Relaxed structures: TiSn2S3Se3

Sheets with different numbers of (0001) layers were taken from layered TiSn2S3Se3, stacked as in the bulk. Indices refer to the conventional cell of the ordered crystal (R3). Each sheet stands free in vacuum, and its atoms and in-plane lattice relaxed.

TiSn2S3Se3 (R3), relaxed in PBE+D3(BJ) (VASP):
{"group": "R3", "cell": {"a": 6.405, "c": 17.53}, "sites": [["S", "9b", 0.0015, 0.6708, 0.7496], ["Se", "9b", 0.0324, 0.3645, 0.2466], ["Sn", "3a", 0, 0, 0.3289], ["Sn", "3a", 0, 0, 0.9945], ["Ti", "3a", 0, 0, 0.688]]}

A sheet of TiSn2S3Se3 (R3), 1 layer, relaxed in r2SCAN+D3(BJ) (VASP):
9
Lattice="6.3949 0 0 -3.1974 5.5381 0 0 0 15.9733" pbc="T T F"
Se 0.982 1.992 6.51
Se -1.963 3.692 6.51
Se 0.982 5.392 6.51
Sn 0 0 7.952
Sn 3.197 1.846 7.952
Ti 0 3.692 8.354
S -1.061 1.855 9.463
S 2.121 3.692 9.463
S -1.061 5.529 9.463

A sheet of TiSn2S3Se3 (R3), 1 layer, relaxed in PBE+D3(BJ) (VASP):
9
Lattice="6.3767 0 0 -3.1884 5.5224 0 0 0 15.9733" pbc="T T F"
Se 0.951 2.034 6.48
Se -1.902 3.682 6.48
Se 0.951 5.329 6.48
Sn 0 0 7.945
Sn 3.188 1.841 7.945
Ti 0 3.682 8.399
S -1.056 1.852 9.483
S 2.113 3.682 9.483
S -1.056 5.511 9.483

A sheet of TiSn2S3Se3 (R3), 2 layers, relaxed in r2SCAN+D3(BJ) (VASP):
18
Lattice="6.3958 0 0 -3.1979 5.5389 0 0 0 21.8166" pbc="T T F"
Se 0.986 1.993 6.401
Se -1.965 3.689 6.401
Se 0.979 5.396 6.401
Sn 0 0 7.836
Sn 3.198 1.846 7.848
Ti 0 3.693 8.241
S -1.055 1.857 9.353
S 2.117 3.697 9.353
S -1.063 5.524 9.353
Se 4.181 0.142 12.464
Se 1.23 1.847 12.464
Se 4.182 3.55 12.464
Sn 0 0 13.906
Sn 0 3.693 13.908
Ti 3.198 1.846 14.304
S 2.138 0.012 15.417
S 5.316 1.846 15.417
S 2.139 3.681 15.417

A sheet of TiSn2S3Se3 (R3), 2 layers, relaxed in PBE+D3(BJ) (VASP):
18
Lattice="6.3855 0 0 -3.1928 5.53 0 0 0 21.8166" pbc="T T F"
Se 0.961 2.037 6.451
Se -1.909 3.679 6.451
Se 0.948 5.344 6.451
Sn 0 0 7.901
Sn 3.193 1.843 7.926
Ti 0 3.687 8.352
S -1.046 1.857 9.446
S 2.107 3.696 9.446
S -1.062 5.507 9.446
Se 4.15 0.181 12.365
Se 1.275 1.846 12.365
Se 4.154 3.503 12.365
Sn 0 0 13.809
Sn 0 3.687 13.818
Ti 3.193 1.843 14.28
S 2.133 0.013 15.357
S 5.307 1.841 15.357
S 2.138 3.676 15.357

A sheet of TiSn2S3Se3 (R3), 3 layers, relaxed in r2SCAN+D3(BJ) (VASP):
27
Lattice="6.3966 0 0 -3.1983 5.5396 0 0 0 27.6598" pbc="T T F"
Se 0.985 1.992 6.307
Se -1.966 3.691 6.307
Se 0.981 5.397 6.307
Sn 0 0 7.745
Sn 3.198 1.847 7.753
Ti 0 3.693 8.145
S -1.055 1.858 9.258
S 2.117 3.697 9.258
S -1.062 5.525 9.258
Se 4.186 0.142 12.354
Se 1.228 1.844 12.354
Se 4.181 3.554 12.354
Sn 0 0 13.801
Sn 0 3.693 13.793
Ti 3.198 1.847 14.187
S 2.145 0.014 15.304
S 5.312 1.851 15.304
S 2.138 3.675 15.304
Se 4.429 0 18.403
Se 0.984 1.704 18.403
Se -2.214 3.835 18.403
Sn 3.198 1.847 19.846
Sn 0 3.693 19.844
Ti 0 0 20.243
S 2.119 0 21.355
S -1.059 1.835 21.355
S 2.139 3.705 21.355

A sheet of TiSn2S3Se3 (R3), 3 layers, relaxed in PBE+D3(BJ) (VASP):
27
Lattice="6.392 0 0 -3.196 5.5356 0 0 0 27.6598" pbc="T T F"
Se 0.963 2.038 6.457
Se -1.912 3.682 6.457
Se 0.949 5.35 6.457
Sn 0 0 7.903
Sn 3.196 1.845 7.929
Ti 0 3.69 8.356
S -1.047 1.859 9.447
S 2.109 3.699 9.447
S -1.062 5.513 9.447
Se 4.164 0.18 12.338
Se 1.27 1.839 12.338
Se 4.154 3.516 12.338
Sn 0 0 13.793
Sn 0 3.69 13.776
Ti 3.196 1.845 14.228
S 2.149 0.017 15.32
S 5.303 1.853 15.32
S 2.136 3.666 15.32
Se 4.471 0 18.209
Se 0.961 1.663 18.209
Se -2.236 3.872 18.209
Sn 3.196 1.845 19.65
Sn 0 3.69 19.646
Ti 0 0 20.126
S 2.118 -0.001 21.195
S -1.059 1.835 21.195
S 2.136 3.701 21.195
